Tetragonal Cd3BN3 from first principles

This crystal was derived from Zn3BN3 (P4/mmm; itself made from Ca3BN3 by substitution) by replacing Zn by Cd.

Structure relaxed by PBEsol in the program VASP. Relaxed separately: the machine-learned potential SevenNet-0 and rVV10 (our DFT code).

Computing times, on virtual CPUs of a shared Intel Xeon (Granite Rapids) server
Method | k-points | One run
PBEsol (VASP) | 12×12×5 | not given
rVV10 (our DFT code) | 12×12×5 | 19 s on 1 CPU
r2SCAN (our DFT code) | 12×12×5 | 34 s on 1 CPU
HSEsol (our DFT code) | 7×7×3 | 44 s on 6 CPUs
SevenNet-0 | n/a | under 1 s on 1 CPU
One run is the wall time to compute the 7-atom cell from scratch, at fixed geometry with those k-points, plus any analysis of its bands, orbitals and charges, which differs between methods.

A machine-learned potential finds that this structure, once disturbed, distorts and gains at least 14 meV per atom. The density of states is a broadened average over interpolated bands, and can be 20% or more from the value at the Fermi level itself.

Tetragonal, P4/mmm (No. 123), with a = 3.308 Å, c = 8.508 Å
B 1b (0, 0, 1/2)
N 2g (0, 0, 0.340), 1c (1/2, 1/2, 0)
Cd 1a (0, 0, 0), 2h (1/2, 1/2, 0.268)

Property | Method and value
Formation energy (eV/atom) | PBEsol gives 0.153, SevenNet-0 gives 0.130, rVV10 gives 0.124
Volume per atom (Å³) | PBEsol gives 13.30, SevenNet-0 gives 13.94, rVV10 gives 14.02
Bulk modulus (GPa) | SevenNet-0 gives 101
Density of states at E_F (states/eV per atom) | PBEsol gives 0.08, rVV10 gives 0.09

It has no band gap in PBEsol, and the states at the Fermi level are mainly N p.

At 0 K, SevenNet-0 finds a vibration that is very soft or unstable. In PBEsol it is unstable against its elements.